Relaxed structures: CoCuIn3

Biaxial strain was applied to CoCuIn3 in the (11-20) plane. Positive strain is tensile. The atoms and the rest of the lattice relaxed, so that the only stress is the imposed one.

CoCuIn3 (P3m1), +1% biaxial strain in the (11-20) plane, relaxed in r2SCAN:
{"group": "Cm", "cell": {"a": 7.747, "b": 4.391, "c": 5.377, "beta": 90.0}, "sites": [["Co", "2a", 0.3353, 0, 0.8713], ["Cu", "2a", 0.4985, 0.5, 0.1452], ["In", "2a", 0.001, 0, 0.6509], ["In", "2a", 0.1669, 0.5, 0.9695], ["In", "2a", 0.3317, 0, 0.3631]]}

CoCuIn3 (P3m1), +1% biaxial strain in the (11-20) plane, relaxed in PBEsol:
{"group": "Cm", "cell": {"a": 7.7, "b": 4.363, "c": 5.351, "beta": 90.0}, "sites": [["Co", "2a", 0.3354, 0, 0.8712], ["Cu", "2a", 0.4983, 0.5, 0.1445], ["In", "2a", 0.0011, 0, 0.65], ["In", "2a", 0.1669, 0.5, 0.9709], ["In", "2a", 0.3316, 0, 0.3634]]}

CoCuIn3 (P3m1), +2% biaxial strain in the (11-20) plane, relaxed in r2SCAN:
{"group": "Cm", "cell": {"a": 7.823, "b": 4.354, "c": 5.431, "beta": 90.0}, "sites": [["Co", "2a", 0.3374, 0, 0.8718], ["Cu", "2a", 0.4968, 0.5, 0.1449], ["In", "2a", 0.0019, 0, 0.6512], ["In", "2a", 0.1671, 0.5, 0.9694], ["In", "2a", 0.3301, 0, 0.3627]]}

CoCuIn3 (P3m1), +2% biaxial strain in the (11-20) plane, relaxed in PBEsol:
{"group": "Cm", "cell": {"a": 7.776, "b": 4.325, "c": 5.404, "beta": 90.0}, "sites": [["Co", "2a", 0.3377, 0, 0.8716], ["Cu", "2a", 0.4965, 0.5, 0.1442], ["In", "2a", 0.0021, 0, 0.6502], ["In", "2a", 0.1671, 0.5, 0.971], ["In", "2a", 0.3298, 0, 0.363]]}

CoCuIn3 (P3m1), +3% biaxial strain in the (11-20) plane, relaxed in r2SCAN:
{"group": "Cm", "cell": {"a": 7.9, "b": 4.316, "c": 5.484, "beta": 90.0}, "sites": [["Co", "2a", 0.3398, 0, 0.8724], ["Cu", "2a", 0.4949, 0.5, 0.1446], ["In", "2a", 0.0027, 0, 0.6513], ["In", "2a", 0.1674, 0.5, 0.9694], ["In", "2a", 0.3286, 0, 0.3623]]}

CoCuIn3 (P3m1), +3% biaxial strain in the (11-20) plane, relaxed in PBEsol:
{"group": "Cm", "cell": {"a": 7.853, "b": 4.285, "c": 5.457, "beta": 90.0}, "sites": [["Co", "2a", 0.3403, 0, 0.8721], ["Cu", "2a", 0.4945, 0.5, 0.1439], ["In", "2a", 0.0031, 0, 0.6503], ["In", "2a", 0.1674, 0.5, 0.9711], ["In", "2a", 0.3281, 0, 0.3626]]}

CoCuIn3 (P3m1), +3% biaxial strain in the (11-20) plane, other dimensions held, relaxed in r2SCAN:
{"group": "Cm", "cell": {"a": 7.9, "b": 4.428, "c": 5.484, "beta": 90.0}, "sites": [["Co", "2a", 0.3368, 0, 0.8739], ["Cu", "2a", 0.4972, 0.5, 0.1443], ["In", "2a", 0.0012, 0, 0.6521], ["In", "2a", 0.1671, 0.5, 0.9671], ["In", "2a", 0.331, 0, 0.3626]]}

CoCuIn3 (P3m1), +3% biaxial strain in the (11-20) plane, other dimensions held, relaxed in PBEsol:
{"group": "Cm", "cell": {"a": 7.853, "b": 4.402, "c": 5.457, "beta": 90.0}, "sites": [["Co", "2a", 0.3371, 0, 0.8738], ["Cu", "2a", 0.497, 0.5, 0.1435], ["In", "2a", 0.0013, 0, 0.6512], ["In", "2a", 0.1671, 0.5, 0.9686], ["In", "2a", 0.3308, 0, 0.3628]]}
